Relaxed structures: Nb2SC

In Nb2SC, every Nb atom was replaced by Ti, Zr, Sb or Hf. Each began in the structure of Nb2SC, and the atoms and the lattice relaxed within its symmetry.

Ti2SC (P63/mmc), relaxed in PBEsol (GPAW):
{"group": "P6_3/mmc", "cell": {"a": 3.169, "c": 11.151}, "sites": [["C", "2a", 0, 0, 0], ["S", "2d", "1/3", "2/3", 0.75], ["Ti", "4f", "1/3", "2/3", 0.0997]]}

Zr2SC (P63/mmc), relaxed in PBEsol (GPAW):
{"group": "P6_3/mmc", "cell": {"a": 3.382, "c": 12.091}, "sites": [["C", "2a", 0, 0, 0], ["S", "2d", "1/3", "2/3", 0.75], ["Zr", "4f", "1/3", "2/3", 0.1013]]}

Hf2SC (P63/mmc), relaxed in PBEsol (GPAW):
{"group": "P6_3/mmc", "cell": {"a": 3.351, "c": 11.974}, "sites": [["C", "2a", 0, 0, 0], ["Hf", "4f", "1/3", "2/3", 0.1006], ["S", "2d", "1/3", "2/3", 0.75]]}

Hf2SC (P63/mmc), held on the lattice of Nb2SC, relaxed in PBEsol (GPAW):
{"group": "P6_3/mmc", "cell": {"a": 3.265, "c": 11.546}, "sites": [["C", "2a", 0, 0, 0], ["Hf", "4f", "1/3", "2/3", 0.1023], ["S", "2d", "1/3", "2/3", 0.75]]}
